Relaxed structures: CdSnS2

In CdSnS2, every Cd atom was replaced by Mg, Cu or Zn. Each began in the structure of CdSnS2, and the atoms and the lattice relaxed within its symmetry.

CdSnS2 (P4mm), unstable to distortion according to a learned potential, relaxed in rev-vdW-DF2 (Quantum ESPRESSO):
{"group": "P4mm", "cell": {"a": 5.025, "c": 3.837}, "sites": [["Cd", "1a", 0, 0, 0.2011], ["S", "2c", 0, 0.5, 0.0441], ["Sn", "1b", 0.5, 0.5, 0.7107]]}

ZnSnS2 (P4mm), held on the lattice of CdSnS2, relaxed in rev-vdW-DF2 (Quantum ESPRESSO) (doubtful):
{"group": "P4mm", "cell": {"a": 5.024, "c": 3.832}, "sites": [["S", "2c", 0, 0.5, 0.0801], ["Sn", "1b", 0.5, 0.5, 0.7419], ["Zn", "1a", 0, 0, 0.0978]]}
